Monoclinic Bi2In2As3Br3 from first principles

The starting structure is that of BiInSe3 (R3m), with Se replaced by equal parts of As and Br in one ordered arrangement.

The DFT code relaxed the cell in PBE+D3(BJ), with the DFT code's soft PAW datasets, plane waves to 420 eV, Gaussian smearing of 0.02 eV. That geometry also served for r2SCAN+D4. A copy was also relaxed with the machine-learned potential PET-OMAD-S+D3(BJ).

Computing times, on virtual CPUs of a shared Intel Xeon (Granite Rapids) server
Method | k-points | One run
PBE+D3(BJ) | 7×4×7 | 4 min on 2 CPUs
r2SCAN+D4 | 7×4×7 | 3.6 min on 2 CPUs
PET-OMAD-S+D3(BJ) | n/a | under 1 s on 1 CPU
One run is the wall time to compute the 10-atom cell from scratch, at fixed geometry with those k-points, plus any analysis of its bands, orbitals and charges, which differs between methods.

Spin-orbit coupling is left out of the properties listed below, though the crystal holds Bi. The formation energy's elemental references include the Br2 molecule.

The crystal is monoclinic (Cm). Its primitive cell in extended XYZ format, in Å:
10
Lattice="0 4.1868 0 -0.534 0 7.0215 9.8059 -2.0934 0.4081" pbc="T T T"
As 3.634 0 2.878
As 5.679 2.093 4.515
As 3.455 2.093 6.255
Br 6.229 0 1.04
Br 9.313 0 4.067
Br 9.335 2.093 0.478
In 7.614 2.093 2.574
In 6.863 0 5.595
Bi 2.332 2.093 1.54
Bi 1.979 0 5.104

Bi has 3 As at 2.77 to 2.84 Å.

At 0 K, PET-OMAD-S+D3(BJ) finds no imaginary vibration in a supercell of 80 atoms.

Property | Method and value
Band gap (eV) | PBE+D3(BJ) gives 0.09, r2SCAN+D4 gives 0.24
Formation energy (eV/atom) | PBE+D3(BJ) gives −0.377, PET-OMAD-S+D3(BJ) gives −0.377
Volume per atom (Å³) | PBE+D3(BJ) gives 28.92, PET-OMAD-S+D3(BJ) gives 26.76
Bulk modulus (GPa) | PET-OMAD-S+D3(BJ) gives 36